Relaxed structures: Bi2Te2S

In Bi2Te2S, one Te atom in 14 was replaced by P, Br or I. All runs used one cell of 35 atoms, in which the atoms and the lattice relaxed.

P substituting for Te in Bi2Te2S (R-3m), 1 in 14, relaxed in r2SCAN+D3(BJ) (our DFT code):
{"group": "R3", "cell": {"a": 11.2, "c": 30.105}, "sites": [["Bi", "3a", 0, 0, 0.6765], ["Bi", "3a", 0, 0, 0.8937], ["Bi", "9b", 0.0449, 0.2362, 0.5617], ["Bi", "9b", 0.0512, 0.24, 0.3435], ["Bi", "9b", 0.1417, 0.7142, 0.8947], ["Bi", "9b", 0.1564, 0.7103, 0.6806], ["P", "3a", 0, 0, 0.0625], ["S", "3a", 0, 0, 0.2863], ["S", "9b", 0.0482, 0.2417, 0.952], ["S", "9b", 0.1489, 0.7178, 0.2846], ["Te", "3a", 0, 0, 0.5015], ["Te", "9b", 0.0467, 0.236, 0.1686], ["Te", "9b", 0.0487, 0.2401, 0.7361], ["Te", "9b", 0.1425, 0.7132, 0.502], ["Te", "9b", 0.1443, 0.7185, 0.0695]]}

P substituting for Te in Bi2Te2S (R-3m), 1 in 14, relaxed in rVV10 (our DFT code):
{"group": "R3", "cell": {"a": 11.421, "c": 30.002}, "sites": [["Bi", "3a", 0, 0, 0.2499], ["Bi", "3a", 0, 0, 0.4655], ["Bi", "9b", 0.0438, 0.8234, 0.1278], ["Bi", "9b", 0.0474, 0.8081, 0.9157], ["Bi", "9b", 0.1413, 0.4302, 0.2489], ["Bi", "9b", 0.1447, 0.4266, 0.4651], ["P", "3a", 0, 0, 0.0778], ["S", "3a", 0, 0, 0.8567], ["S", "9b", 0.0505, 0.8145, 0.5249], ["S", "9b", 0.1403, 0.4255, 0.8576], ["Te", "3a", 0, 0, 0.6435], ["Te", "9b", 0.0472, 0.8095, 0.3097], ["Te", "9b", 0.0516, 0.8109, 0.7379], ["Te", "9b", 0.1421, 0.4268, 0.0713], ["Te", "9b", 0.1446, 0.4315, 0.6433]]}

P substituting for Te in Bi2Te2S (R-3m), 1 in 14, relaxed in r2SCAN+D4 (our DFT code):
{"group": "R3", "cell": {"a": 11.217, "c": 30.333}, "sites": [["Bi", "3a", 0, 0, 0.1796], ["Bi", "3a", 0, 0, 0.9619], ["Bi", "9b", 0.0451, 0.2362, 0.8477], ["Bi", "9b", 0.051, 0.24, 0.6289], ["Bi", "9b", 0.1419, 0.7144, 0.1807], ["Bi", "9b", 0.1565, 0.7104, 0.966], ["P", "3a", 0, 0, 0.3474], ["S", "3a", 0, 0, 0.572], ["S", "9b", 0.0481, 0.2417, 0.2377], ["S", "9b", 0.1496, 0.7182, 0.5703], ["Te", "3a", 0, 0, 0.7879], ["Te", "9b", 0.0467, 0.2362, 0.4551], ["Te", "9b", 0.0489, 0.2403, 0.0211], ["Te", "9b", 0.1423, 0.7129, 0.7884], ["Te", "9b", 0.1441, 0.7184, 0.3545]]}

P substituting for Te in Bi2Te2S (R-3m), 1 in 14, relaxed in HSE06+D3(BJ) (VASP):
{"group": "R3", "cell": {"a": 10.981, "c": 29.063}, "sites": [["Bi", "3a", 0, 0, 0.5342], ["Bi", "3a", 0, 0, 0.7505], ["Bi", "9b", 0.0444, 0.2368, 0.4172], ["Bi", "9b", 0.0511, 0.2398, 0.2017], ["Bi", "9b", 0.1411, 0.713, 0.7507], ["Bi", "9b", 0.1563, 0.7106, 0.5392], ["P", "3a", 0, 0, 0.924], ["S", "3a", 0, 0, 0.1433], ["S", "9b", 0.0477, 0.2416, 0.8092], ["S", "9b", 0.1456, 0.7155, 0.1418], ["Te", "3a", 0, 0, 0.355], ["Te", "9b", 0.0462, 0.2344, 0.0218], ["Te", "9b", 0.0482, 0.2389, 0.5964], ["Te", "9b", 0.143, 0.7136, 0.356], ["Te", "9b", 0.1447, 0.7183, 0.9302]]}

Br substituting for Te in Bi2Te2S (R-3m), 1 in 14, relaxed in r2SCAN+D3(BJ) (our DFT code):
{"group": "R3", "cell": {"a": 11.372, "c": 29.975}, "sites": [["Bi", "3a", 0, 0, 0.5348], ["Bi", "3a", 0, 0, 0.7539], ["Bi", "9b", 0.0449, 0.2364, 0.2005], ["Bi", "9b", 0.0484, 0.2414, 0.4182], ["Bi", "9b", 0.1349, 0.7161, 0.5306], ["Bi", "9b", 0.1459, 0.7163, 0.7527], ["Br", "3a", 0, 0, 0.9206], ["S", "3a", 0, 0, 0.1427], ["S", "9b", 0.0477, 0.2369, 0.8095], ["S", "9b", 0.1293, 0.7037, 0.1455], ["Te", "3a", 0, 0, 0.362], ["Te", "9b", 0.0477, 0.2387, 0.5915], ["Te", "9b", 0.0494, 0.2374, 0.0273], ["Te", "9b", 0.1421, 0.7128, 0.9248], ["Te", "9b", 0.1433, 0.7151, 0.3616]]}

Br substituting for Te in Bi2Te2S (R-3m), 1 in 14, relaxed in rVV10 (our DFT code):
{"group": "R3", "cell": {"a": 11.572, "c": 29.8}, "sites": [["Bi", "3a", 0, 0, 0.1047], ["Bi", "3a", 0, 0, 0.3209], ["Bi", "9b", 0.0493, 0.8124, 0.7725], ["Bi", "9b", 0.0494, 0.802, 0.992], ["Bi", "9b", 0.1403, 0.4256, 0.1071], ["Bi", "9b", 0.1419, 0.4301, 0.3219], ["Br", "3a", 0, 0, 0.9341], ["S", "3a", 0, 0, 0.7143], ["S", "9b", 0.0371, 0.7971, 0.3783], ["S", "9b", 0.1434, 0.4295, 0.7142], ["Te", "3a", 0, 0, 0.4984], ["Te", "9b", 0.0465, 0.8086, 0.5961], ["Te", "9b", 0.048, 0.8098, 0.1652], ["Te", "9b", 0.1423, 0.4272, 0.9293], ["Te", "9b", 0.1456, 0.4299, 0.4994]]}

Br substituting for Te in Bi2Te2S (R-3m), 1 in 14, relaxed in r2SCAN+D4 (our DFT code):
{"group": "R3", "cell": {"a": 11.39, "c": 30.202}, "sites": [["Bi", "3a", 0, 0, 0.2457], ["Bi", "3a", 0, 0, 0.4655], ["Bi", "9b", 0.0494, 0.8014, 0.1363], ["Bi", "9b", 0.0497, 0.8126, 0.9137], ["Bi", "9b", 0.1404, 0.425, 0.2482], ["Bi", "9b", 0.1419, 0.4303, 0.4665], ["Br", "3a", 0, 0, 0.0801], ["S", "3a", 0, 0, 0.8574], ["S", "9b", 0.0367, 0.7955, 0.5212], ["S", "9b", 0.1443, 0.4298, 0.8572], ["Te", "3a", 0, 0, 0.6372], ["Te", "9b", 0.0461, 0.8088, 0.7427], ["Te", "9b", 0.0484, 0.81, 0.3044], ["Te", "9b", 0.1424, 0.428, 0.0759], ["Te", "9b", 0.1451, 0.4291, 0.6386]]}

Br substituting for Te in Bi2Te2S (R-3m), 1 in 14, relaxed in HSE06+D3(BJ) (VASP):
{"group": "R3", "cell": {"a": 11.159, "c": 28.809}, "sites": [["Bi", "3a", 0, 0, 0.1808], ["Bi", "3a", 0, 0, 0.965], ["Bi", "9b", 0.0449, 0.2365, 0.6305], ["Bi", "9b", 0.0466, 0.24, 0.8453], ["Bi", "9b", 0.1352, 0.7164, 0.9607], ["Bi", "9b", 0.146, 0.7163, 0.1797], ["Br", "3a", 0, 0, 0.3524], ["S", "3a", 0, 0, 0.5714], ["S", "9b", 0.0477, 0.2382, 0.2383], ["S", "9b", 0.1325, 0.7051, 0.5738], ["Te", "3a", 0, 0, 0.7861], ["Te", "9b", 0.0482, 0.2389, 0.0243], ["Te", "9b", 0.0492, 0.2363, 0.4518], ["Te", "9b", 0.1419, 0.7129, 0.3573], ["Te", "9b", 0.144, 0.7154, 0.7864]]}

I substituting for Te in Bi2Te2S (R-3m), 1 in 14, relaxed in r2SCAN+D3(BJ) (our DFT code):
{"group": "R3", "cell": {"a": 11.401, "c": 30.091}, "sites": [["Bi", "3a", 0, 0, 0.103], ["Bi", "3a", 0, 0, 0.3229], ["Bi", "9b", 0.0499, 0.7985, 0.9941], ["Bi", "9b", 0.0499, 0.8128, 0.771], ["Bi", "9b", 0.1412, 0.4307, 0.3239], ["Bi", "9b", 0.1416, 0.425, 0.1054], ["I", "3a", 0, 0, 0.9311], ["S", "3a", 0, 0, 0.7147], ["S", "9b", 0.0404, 0.7991, 0.379], ["S", "9b", 0.1447, 0.4301, 0.7143], ["Te", "3a", 0, 0, 0.4946], ["Te", "9b", 0.0449, 0.8085, 0.5999], ["Te", "9b", 0.0481, 0.8101, 0.1618], ["Te", "9b", 0.143, 0.4289, 0.9332], ["Te", "9b", 0.1436, 0.4274, 0.4955]]}

I substituting for Te in Bi2Te2S (R-3m), 1 in 14, relaxed in rVV10 (our DFT code):
{"group": "R3", "cell": {"a": 11.605, "c": 29.869}, "sites": [["Bi", "3a", 0, 0, 0.2474], ["Bi", "3a", 0, 0, 0.4641], ["Bi", "9b", 0.0496, 0.8127, 0.9152], ["Bi", "9b", 0.05, 0.7986, 0.1358], ["Bi", "9b", 0.141, 0.4306, 0.4651], ["Bi", "9b", 0.1421, 0.4255, 0.2497], ["I", "3a", 0, 0, 0.072], ["S", "3a", 0, 0, 0.8573], ["S", "9b", 0.041, 0.8007, 0.5219], ["S", "9b", 0.1439, 0.4298, 0.857], ["Te", "3a", 0, 0, 0.6408], ["Te", "9b", 0.0452, 0.8082, 0.7395], ["Te", "9b", 0.0474, 0.8098, 0.3077], ["Te", "9b", 0.1428, 0.428, 0.0728], ["Te", "9b", 0.1435, 0.4274, 0.6413]]}

I substituting for Te in Bi2Te2S (R-3m), 1 in 14, relaxed in r2SCAN+D4 (our DFT code):
{"group": "R3", "cell": {"a": 11.419, "c": 30.326}, "sites": [["Bi", "3a", 0, 0, 0.183], ["Bi", "3a", 0, 0, 0.9625], ["Bi", "9b", 0.0439, 0.236, 0.6281], ["Bi", "9b", 0.05, 0.2418, 0.8473], ["Bi", "9b", 0.1319, 0.7166, 0.9581], ["Bi", "9b", 0.1462, 0.7167, 0.1817], ["I", "3a", 0, 0, 0.3542], ["S", "3a", 0, 0, 0.571], ["S", "9b", 0.048, 0.2365, 0.2381], ["S", "9b", 0.1317, 0.7066, 0.5734], ["Te", "3a", 0, 0, 0.7919], ["Te", "9b", 0.0473, 0.2376, 0.0184], ["Te", "9b", 0.0496, 0.2392, 0.4576], ["Te", "9b", 0.1419, 0.7115, 0.3517], ["Te", "9b", 0.1435, 0.7148, 0.7914]]}

I substituting for Te in Bi2Te2S (R-3m), 1 in 14, relaxed in HSE06+D3(BJ) (VASP):
{"group": "R3", "cell": {"a": 11.167, "c": 28.877}, "sites": [["Bi", "3a", 0, 0, 0.105], ["Bi", "3a", 0, 0, 0.321], ["Bi", "9b", 0.0498, 0.8126, 0.7726], ["Bi", "9b", 0.0502, 0.7985, 0.9927], ["Bi", "9b", 0.1409, 0.4307, 0.322], ["Bi", "9b", 0.1422, 0.4264, 0.1069], ["I", "3a", 0, 0, 0.9288], ["S", "3a", 0, 0, 0.7143], ["S", "9b", 0.0434, 0.8037, 0.3793], ["S", "9b", 0.1432, 0.4289, 0.7141], ["Te", "3a", 0, 0, 0.4998], ["Te", "9b", 0.0451, 0.8077, 0.5951], ["Te", "9b", 0.0475, 0.81, 0.1663], ["Te", "9b", 0.143, 0.428, 0.9283], ["Te", "9b", 0.1434, 0.4276, 0.4998]]}
